Relaxed structures: Ca2Al2O5

The amount of Pd in Ca2Al2O5 was varied, by putting it in place of one Ca atom in cells of 72, 36 and 18 atoms. In each cell the atoms and the lattice relaxed.

Ca2Al2O5 (Ima2), relaxed in LDA (Quantum ESPRESSO):
{"group": "Ima2", "cell": {"a": 14.193, "b": 5.352, "c": 5.168}, "sites": [["Al", "4a", 0, 0, 0.51], ["Al", "4b", 0.25, 0.0733, 0.4601], ["Ca", "8c", 0.1068, 0.525, 0.503], ["O", "4b", 0.25, 0.1326, 0.1198], ["O", "8c", 0.0111, 0.2472, 0.2584], ["O", "8c", 0.1404, 0.5585, 0.0263]]}

Ca2Al2O5 (Ima2), relaxed in HISS (our DFT code):
{"group": "Ima2", "cell": {"a": 14.315, "b": 5.389, "c": 5.21}, "sites": [["Al", "4a", 0, 0, 0.4904], ["Al", "4b", 0.25, 0.5749, 0.0397], ["Ca", "8c", 0.1073, 0.0251, 0.9972], ["O", "4b", 0.25, 0.6374, 0.3754], ["O", "8c", 0.0103, 0.7478, 0.2413], ["O", "8c", 0.1415, 0.0559, 0.4761]]}

Pd substituting for Ca in Ca2Al2O5 (Ima2), 6.25% Pd, spin-polarized, relaxed in HSE06 (our DFT code):
72
Lattice="0.0111 5.4117 5.2356 -0.0022 -5.4128 5.2368 14.3036 0.0182 -5.2241" pbc="T T T"
O 9.164 -0.334 -2.777
O 12.243 -0.244 -2.761
Al 10.671 0.457 -2.409
O 7.373 1.36 -1.368
O 14.156 1.358 -1.343
O 10.725 0.748 -0.643
O 9.165 -2.392 -0.246
O 12.255 -2.387 -0.071
Ca 5.614 0.106 -0.051
O 12.303 3.026 -0.115
O 9.217 3.051 -0.1
Al 14.299 -2.688 -0.032
Ca 8.701 -0.15 0.003
Ca 12.769 -0.126 -0.003
Ca 1.53 0.142 -0.017
Al 14.308 2.725 -0.035
Al 10.679 -3.085 0.239
Al 10.762 2.296 0.214
O 7.001 -1.344 1.233
O 14.163 -4.024 1.28
O 0.139 -1.358 1.273
O 7.309 1.361 1.25
O 14.145 1.384 1.281
O 10.618 -3.377 2.008
O 3.588 -1.969 1.97
O 10.739 1.954 1.967
Ca 5.693 -2.848 2.535
O 9.202 -0.317 2.474
O 12.302 -0.297 2.523
Al 7.143 0.001 2.542
O 2.032 0.304 2.5
O 5.15 0.296 2.502
Ca 1.533 -2.846 2.604
Ca 12.748 -2.561 2.612
Al 0.005 0.01 2.569
Al 14.297 0.017 2.584
Ca 1.541 2.575 2.606
Ca 8.694 2.842 2.592
Ca 12.766 2.887 2.619
Ca 5.621 2.577 2.662
Al 3.589 -0.417 2.831
Al 10.751 0.412 2.852
Pd 8.754 -2.426 2.963
O 7.043 -1.36 3.868
O 0.124 -1.337 3.885
O 7.318 1.329 3.865
O 14.153 1.367 3.899
O 0.161 4.073 3.884
O 7.019 4.083 3.871
O 3.588 -0.742 4.589
O 10.729 0.758 4.609
O 3.571 4.665 4.579
O 2.033 -3.012 5.1
O 5.151 -3.021 5.09
O 2.01 2.401 5.127
O 5.111 2.395 5.088
Al 7.078 -2.722 5.209
Ca 8.691 -0.118 5.241
Ca 12.773 -0.116 5.243
Ca 1.538 0.137 5.227
Ca 5.616 0.175 5.233
Al 7.265 2.709 5.2
Al 3.593 -2.302 5.437
Al 3.57 3.112 5.449
O 0.153 -1.367 6.5
O 6.988 -1.374 6.487
O 7.292 1.337 6.46
O 3.59 -1.961 7.194
O 2.024 0.307 7.721
Al 7.214 0.008 7.788
O 5.141 0.319 7.751
Al 3.583 -0.401 8.057

Pd substituting for Ca in Ca2Al2O5 (Ima2), 6.25% Pd, spin-polarized, relaxed in PBEsol (our DFT code):
72
Lattice="0.0125 5.4068 5.2293 -0.0043 -5.4115 5.2342 14.262 0.0247 -5.2206" pbc="T T T"
O 9.131 -0.344 -2.787
O 12.217 -0.243 -2.763
Al 14.261 0.035 -2.654
Al 10.636 0.46 -2.408
O 7.366 1.356 -1.365
O 14.106 1.363 -1.34
O 10.692 0.739 -0.632
O 9.131 -2.376 -0.265
O 12.229 -2.374 -0.079
O 9.157 3.05 -0.077
O 12.265 3.044 -0.128
Al 14.256 -2.681 -0.033
Ca 8.674 -0.154 -0.001
Ca 12.732 -0.121 -0.002
Ca 1.523 0.142 -0.015
Ca 5.596 0.114 -0.044
Al 14.266 2.729 -0.038
Al 10.646 -3.073 0.235
Al 10.724 2.303 0.212
O 6.967 -1.339 1.23
O 14.112 -4.015 1.281
O 0.142 -1.361 1.272
O 7.294 1.362 1.251
O 14.095 1.392 1.279
O 10.589 -3.359 2.013
O 3.582 -1.984 1.982
O 10.71 1.97 1.976
Ca 5.689 -2.842 2.545
O 9.159 -0.311 2.451
O 12.273 -0.305 2.508
Al 7.137 0.001 2.538
O 2.015 0.31 2.489
O 5.142 0.306 2.498
Ca 1.526 -2.844 2.603
Ca 12.71 -2.555 2.611
Al 14.259 0.022 2.58
Ca 1.535 2.571 2.603
Ca 5.61 2.573 2.648
Ca 8.668 2.841 2.597
Ca 12.731 2.89 2.616
Al 3.578 -0.413 2.828
Al 10.718 0.408 2.846
Pd 8.732 -2.434 2.957
O 7.021 -1.355 3.869
O 0.128 -1.336 3.883
O 7.304 1.326 3.864
O 14.103 1.367 3.894
O 0.169 4.071 3.882
O 6.986 4.084 3.868
O 3.574 -0.728 4.598
O 10.696 0.745 4.613
O 3.563 4.674 4.585
O 2.016 -3.021 5.088
O 5.144 -3.028 5.074
O 2.003 2.387 5.115
O 5.121 2.391 5.079
Al 7.084 -2.718 5.206
Ca 8.664 -0.114 5.24
Ca 12.737 -0.111 5.237
Ca 1.53 0.135 5.222
Ca 5.6 0.173 5.224
Al 7.226 2.708 5.194
Al 3.582 -2.307 5.431
Al 3.568 3.103 5.444
O 0.161 -1.37 6.496
O 6.954 -1.372 6.484
O 7.276 1.337 6.456
O 3.579 -1.973 7.199
O 2.009 0.315 7.708
O 5.138 0.329 7.739
Al 7.182 0.004 7.779
Al 3.574 -0.396 8.051

Pd substituting for Ca in Ca2Al2O5 (Ima2), 6.25% Pd, spin-polarized, relaxed in r2SCAN (our DFT code):
72
Lattice="0.0102 5.4077 5.2333 -0.0029 -5.4108 5.2365 14.3164 0.0189 -5.2249" pbc="T T T"
O 9.17 -0.334 -2.775
O 12.259 -0.243 -2.759
Al 10.682 0.453 -2.411
O 7.376 1.355 -1.365
O 14.167 1.358 -1.344
O 10.733 0.749 -0.645
O 9.172 -2.39 -0.247
O 12.271 -2.388 -0.077
O 9.21 3.042 -0.084
O 12.311 3.026 -0.118
Al 14.311 -2.686 -0.035
Ca 8.71 -0.146 -0.002
Ca 12.778 -0.121 -0.007
Ca 1.532 0.138 -0.019
Ca 5.617 0.104 -0.049
Al 14.32 2.723 -0.039
Al 10.691 -3.082 0.233
Al 10.767 2.299 0.213
O 7.006 -1.343 1.234
O 14.174 -4.022 1.278
O 0.139 -1.358 1.272
O 7.311 1.361 1.251
O 14.156 1.384 1.278
O 10.634 -3.381 2
O 3.592 -1.97 1.971
O 10.75 1.955 1.967
Ca 5.697 -2.842 2.538
O 9.201 -0.305 2.467
O 12.313 -0.299 2.517
Al 7.154 0.002 2.541
O 2.03 0.302 2.499
O 5.157 0.294 2.503
Ca 1.535 -2.841 2.602
Ca 12.757 -2.565 2.609
Al 0.004 0.009 2.568
Al 14.309 0.016 2.58
Ca 1.543 2.577 2.602
Ca 8.702 2.834 2.589
Ca 12.776 2.88 2.614
Ca 5.625 2.578 2.655
Al 3.592 -0.415 2.829
Al 10.759 0.408 2.847
Pd 8.764 -2.437 2.949
O 7.047 -1.357 3.87
O 0.125 -1.337 3.884
O 7.324 1.328 3.866
O 14.164 1.364 3.895
O 0.159 4.07 3.883
O 7.023 4.08 3.871
O 3.589 -0.741 4.589
O 10.738 0.753 4.604
O 3.574 4.662 4.577
O 2.031 -3.01 5.099
O 5.157 -3.018 5.088
O 2.009 2.4 5.126
O 5.121 2.395 5.089
Al 7.092 -2.719 5.209
Ca 8.7 -0.115 5.238
Ca 12.783 -0.112 5.237
Ca 1.539 0.131 5.223
Ca 5.62 0.169 5.227
Al 7.268 2.707 5.198
Al 3.595 -2.304 5.435
Al 3.574 3.106 5.446
O 0.152 -1.368 6.498
O 6.991 -1.372 6.488
O 7.301 1.338 6.462
O 3.592 -1.962 7.193
O 2.021 0.304 7.72
O 5.148 0.317 7.748
Al 7.216 0.005 7.786
Al 3.585 -0.399 8.055

Pd substituting for Ca in Ca2Al2O5 (Ima2), 6.25% Pd, spin-polarized, relaxed in HISS (our DFT code):
72
Lattice="0.011 5.39 5.2135 -0.0014 -5.3916 5.2151 14.2676 0.0172 -5.2012" pbc="T T T"
O 9.142 -0.331 -2.762
O 12.213 -0.239 -2.75
Al 10.646 0.45 -2.398
O 7.353 1.355 -1.362
O 14.122 1.352 -1.336
O 10.699 0.747 -0.642
O 9.142 -2.385 -0.239
O 12.224 -2.383 -0.063
Ca 5.603 0.104 -0.053
O 9.202 3.036 -0.112
O 12.273 3.008 -0.111
Al 14.264 -2.678 -0.03
Ca 8.68 -0.147 0.005
Ca 12.737 -0.123 0.001
Ca 1.527 0.14 -0.017
Al 14.271 2.713 -0.035
Al 10.652 -3.073 0.241
Al 10.735 2.288 0.215
O 6.987 -1.34 1.23
O 7.287 1.356 1.246
O 14.131 -4.01 1.275
O 0.138 -1.352 1.267
O 14.113 1.377 1.276
O 10.581 -3.365 2.004
O 3.578 -1.958 1.96
O 10.712 1.942 1.959
Ca 5.673 -2.836 2.526
O 9.184 -0.323 2.468
O 12.272 -0.294 2.516
Al 7.119 0.001 2.533
O 2.028 0.299 2.492
O 5.137 0.292 2.493
Ca 1.528 -2.832 2.593
Ca 12.716 -2.555 2.602
Al 0.005 0.01 2.558
Al 14.262 0.016 2.575
Ca 1.536 2.567 2.596
Ca 5.607 2.57 2.649
Ca 8.671 2.826 2.58
Ca 12.734 2.871 2.609
Al 3.581 -0.414 2.819
Al 10.723 0.408 2.842
Pd 8.732 -2.421 2.943
O 7.027 -1.358 3.85
O 7.298 1.323 3.849
O 0.12 -1.332 3.868
O 14.119 1.361 3.883
O 0.158 4.056 3.868
O 7.003 4.064 3.854
O 3.58 -0.741 4.568
O 10.703 0.757 4.59
O 3.563 4.643 4.558
O 2.028 -2.996 5.08
O 5.136 -3.007 5.07
O 2.007 2.395 5.106
O 5.1 2.388 5.072
Al 7.058 -2.711 5.186
Ca 8.67 -0.119 5.219
Ca 12.743 -0.114 5.22
Ca 1.534 0.134 5.205
Ca 5.606 0.168 5.211
Al 7.244 2.698 5.177
Al 3.583 -2.294 5.415
Al 3.563 3.097 5.426
O 7.278 1.335 6.437
O 0.152 -1.361 6.473
O 6.974 -1.368 6.46
O 3.582 -1.951 7.163
O 2.02 0.303 7.692
O 5.129 0.313 7.719
Al 7.198 0.008 7.757
Al 3.575 -0.398 8.024

Pd substituting for Ca in Ca2Al2O5 (Ima2), 12.5% Pd, spin-polarized, relaxed in HSE06 (our DFT code):
36
Lattice="0.0207 5.4118 5.2406 -0.004 -5.408 5.2366 7.1473 -2.6877 2.6297" pbc="T T T"
O 3.576 -1.952 1.983
O 2.018 0.307 2.361
Al 0.128 0.005 2.576
Al 3.535 -0.38 2.849
O 0.101 -1.373 3.833
O 7.007 -1.317 3.885
O 3.45 -0.673 4.619
O 1.985 -3.036 5.074
O 5.043 -2.967 5.06
O 2.062 2.386 5.099
Ca 1.531 -5.282 5.195
Ca 5.587 -5.195 5.239
Al 0.047 -2.704 5.171
Ca 5.592 0.097 5.192
Al 3.496 -2.254 5.44
Pd 1.606 0.281 5.589
O 0.22 -1.346 6.484
O 7.013 -1.338 6.481
O 0.173 4.035 6.487
O 3.585 -1.969 7.205
O 5.181 0.292 7.749
O 5.107 -5.085 7.801
Ca 5.692 -2.838 7.776
Al 7.15 0.013 7.789
O 2.092 0.345 7.756
Ca 1.554 -2.851 7.855
Ca 1.548 2.582 7.859
Ca 5.625 2.592 7.92
Al 3.631 -0.427 8.069
O 0.169 -1.35 9.104
O 7.043 -1.346 9.122
O 3.601 -0.76 9.823
O 5.162 -3.022 10.355
Al 7.064 -2.71 10.459
Al 3.614 -2.301 10.704
O 6.981 -1.358 11.737

Pd substituting for Ca in Ca2Al2O5 (Ima2), 12.5% Pd, spin-polarized, relaxed in PBEsol (our DFT code):
36
Lattice="0.0259 5.4117 5.2382 -0.0098 -5.4167 5.2433 7.0993 -2.6846 2.6327" pbc="T T T"
O 3.552 -1.962 1.988
O 1.994 0.315 2.346
Al 0.084 0.003 2.578
Al 3.511 -0.373 2.847
O 0.103 -1.379 3.838
O 6.947 -1.307 3.888
O 3.435 -0.668 4.624
O 1.978 -3.063 5.062
O 5.048 -2.962 5.069
O 2.039 2.384 5.076
Ca 1.513 -5.289 5.221
Ca 5.545 -5.199 5.244
Al 0.034 -2.713 5.173
Ca 5.553 0.114 5.202
Al 0.016 2.697 5.158
Al 3.48 -2.258 5.447
Pd 1.601 0.267 5.582
O 0.24 -1.36 6.487
O 6.945 -1.332 6.484
O 0.177 4.028 6.489
O 3.563 -1.986 7.222
O 5.137 0.314 7.745
O 5.08 -5.076 7.801
Ca 5.666 -2.838 7.801
O 2.03 0.333 7.783
Ca 1.54 -2.874 7.86
Ca 1.54 2.584 7.864
Ca 5.598 2.591 7.905
Al 3.592 -0.429 8.072
O 0.175 -1.36 9.113
O 6.993 -1.34 9.128
O 3.574 -0.754 9.837
O 5.141 -3.036 10.343
Al 7.061 -2.711 10.467
Al 3.591 -2.314 10.704
O 6.923 -1.359 11.745

Pd substituting for Ca in Ca2Al2O5 (Ima2), 12.5% Pd, spin-polarized, relaxed in r2SCAN (our DFT code):
36
Lattice="0.0203 5.41 5.239 -0.0062 -5.4115 5.2405 7.1417 -2.6882 2.6299" pbc="T T T"
O 3.574 -1.955 1.979
O 2.012 0.305 2.362
Al 0.112 0.004 2.578
Al 3.533 -0.38 2.844
O 0.105 -1.372 3.84
O 6.999 -1.318 3.885
O 3.455 -0.684 4.611
O 1.986 -3.043 5.078
O 5.056 -2.965 5.07
O 2.052 2.396 5.091
Ca 1.528 -5.289 5.204
Ca 5.582 -5.203 5.239
Al 0.042 -2.708 5.174
Ca 5.585 0.099 5.194
Al 3.499 -2.261 5.443
Pd 1.606 0.266 5.572
O 0.216 -1.356 6.49
O 7.002 -1.338 6.482
O 0.17 4.03 6.489
O 3.581 -1.97 7.207
O 5.17 0.294 7.75
O 5.104 -5.088 7.798
Ca 5.685 -2.837 7.785
Al 7.148 0.012 7.79
O 2.067 0.332 7.775
Ca 1.551 -2.856 7.855
Ca 1.548 2.583 7.859
Ca 5.621 2.592 7.91
Al 3.619 -0.427 8.072
O 0.163 -1.354 9.11
O 7.035 -1.346 9.124
O 3.597 -0.762 9.826
O 5.159 -3.025 10.352
Al 7.073 -2.713 10.462
Al 3.609 -2.308 10.703
O 6.972 -1.36 11.739

Pd substituting for Ca in Ca2Al2O5 (Ima2), 12.5% Pd, spin-polarized, relaxed in HISS (our DFT code):
36
Lattice="0.0206 5.3883 5.217 -0.0018 -5.3848 5.2133 7.1332 -2.6776 2.6194" pbc="T T T"
O 3.569 -1.941 1.974
O 2.014 0.303 2.356
Al 0.127 0.006 2.563
Al 3.527 -0.378 2.839
O 0.103 -1.363 3.819
O 6.997 -1.314 3.868
O 3.436 -0.672 4.602
O 5.034 -2.952 5.04
O 1.984 -3.02 5.055
O 2.063 2.369 5.079
Ca 1.529 -5.261 5.169
Ca 5.581 -5.18 5.215
Al 0.05 -2.691 5.15
Ca 5.584 0.094 5.169
Al 3.492 -2.249 5.417
Pd 1.603 0.274 5.554
O 0.22 -1.338 6.454
O 7.003 -1.334 6.454
O 0.172 4.017 6.458
O 3.579 -1.957 7.173
Ca 5.675 -2.826 7.745
O 2.096 0.342 7.712
O 5.171 0.287 7.717
O 5.098 -5.069 7.772
Ca 1.552 -2.835 7.822
Al 7.131 0.012 7.757
Ca 1.545 2.571 7.824
Ca 5.616 2.581 7.883
Al 3.624 -0.422 8.035
O 0.168 -1.344 9.063
O 7.032 -1.343 9.08
O 3.596 -0.76 9.78
O 5.153 -3.006 10.313
Al 7.048 -2.699 10.412
Al 3.608 -2.294 10.658
O 6.972 -1.352 11.685

Pd substituting for Ca in Ca2Al2O5 (Ima2), 25% Pd, spin-polarized, relaxed in HSE06 (our DFT code):
18
Lattice="0.0193 -0.0103 5.2749 0.0317 5.435 -0.0107 -7.0056 2.6705 2.6058" pbc="T T T"
O -0.1 1.354 1.235
O -3.602 1.953 1.972
O -4.989 5.019 2.41
O -1.942 5.138 2.441
Ca -1.531 2.867 2.575
Al -3.498 5.836 2.822
Pd -5.434 2.924 2.91
O -6.747 6.724 3.83
O -0.184 1.356 3.855
O -3.454 6.149 4.585
O -5.018 2.994 5.055
O -1.952 3.005 5.219
Ca -1.387 5.272 5.233
Al -6.96 8.086 5.214
Ca -5.464 5.236 5.254
Al -3.5 2.258 5.487
O -6.867 6.705 6.45
Al -6.947 5.369 7.776

Pd substituting for Ca in Ca2Al2O5 (Ima2), 25% Pd, spin-polarized, relaxed in PBEsol (our DFT code):
18
Lattice="0.0183 -0.0168 5.2728 0.0346 5.4355 -0.0173 -6.9805 2.6636 2.6027" pbc="T T T"
O -0.104 1.355 1.235
O -3.582 1.955 1.976
O -4.981 5.009 2.382
O -1.926 5.124 2.422
Ca -1.533 2.87 2.572
Al -3.486 5.827 2.814
Pd -5.409 2.904 2.902
O -0.208 1.361 3.845
O -6.709 6.711 3.828
O -3.436 6.128 4.586
O -5.016 2.993 5.066
O -1.937 3.011 5.215
Ca -5.443 5.226 5.245
Ca -1.368 5.267 5.227
Al -6.927 8.079 5.204
Al -3.488 2.252 5.481
O -6.835 6.697 6.443
Al -6.919 5.352 7.765

Pd substituting for Ca in Ca2Al2O5 (Ima2), 25% Pd, spin-polarized, relaxed in r2SCAN (our DFT code):
18
Lattice="0.0167 -0.0141 5.2736 0.0303 5.4359 -0.0145 -7.013 2.6709 2.6067" pbc="T T T"
O -0.103 1.354 1.236
O -3.596 1.946 1.966
O -5.003 5.027 2.406
O -1.943 5.135 2.439
Ca -1.536 2.863 2.575
Al -3.502 5.832 2.816
Pd -5.438 2.91 2.896
O -6.762 6.718 3.837
O -0.191 1.359 3.852
O -3.46 6.148 4.578
O -5.033 2.991 5.069
O -1.956 3.004 5.211
Ca -5.47 5.239 5.249
Ca -1.394 5.274 5.229
Al -6.966 8.087 5.212
Al -3.506 2.258 5.482
O -6.872 6.711 6.455
Al -6.957 5.366 7.775

Pd substituting for Ca in Ca2Al2O5 (Ima2), 25% Pd, spin-polarized, relaxed in LDA (Quantum ESPRESSO):
18
Lattice="0.0184 -0.0216 5.2203 0.031 5.385 -0.0223 -6.9131 2.6406 2.5739" pbc="T T T"
O -0.105 1.34 1.22
O -3.547 1.94 1.964
O -4.941 4.956 2.342
O -1.904 5.069 2.387
Ca -1.515 2.84 2.538
Al -3.455 5.764 2.78
Pd -5.357 2.866 2.861
O -0.222 1.353 3.801
O -6.64 6.646 3.787
O -3.405 6.062 4.541
O -4.972 2.97 5.017
Al -6.864 8.007 5.143
O -1.913 2.985 5.164
Ca -5.395 5.177 5.188
Ca -1.356 5.216 5.17
Al -3.455 2.232 5.428
O -6.764 6.643 6.38
Al -6.857 5.299 7.682

Pd substituting for Ca in Ca2Al2O5 (Ima2), 25% Pd, spin-polarized, relaxed in HISS (our DFT code):
18
Lattice="0.021 -0.0108 5.2508 0.0292 5.409 -0.0111 -6.9916 2.6606 2.5913" pbc="T T T"
O -0.098 1.346 1.228
O -3.603 1.944 1.964
O -4.976 4.99 2.4
O -1.94 5.117 2.431
Ca -1.523 2.846 2.56
Al -3.492 5.805 2.806
Pd -5.426 2.906 2.885
O -0.178 1.35 3.839
O -6.736 6.696 3.81
O -3.449 6.125 4.561
O -5.002 2.981 5.021
O -1.948 2.987 5.198
Ca -5.453 5.216 5.23
Ca -1.392 5.25 5.21
Al -6.948 8.052 5.185
Al -3.495 2.252 5.462
O -6.851 6.682 6.422
Al -6.935 5.348 7.741
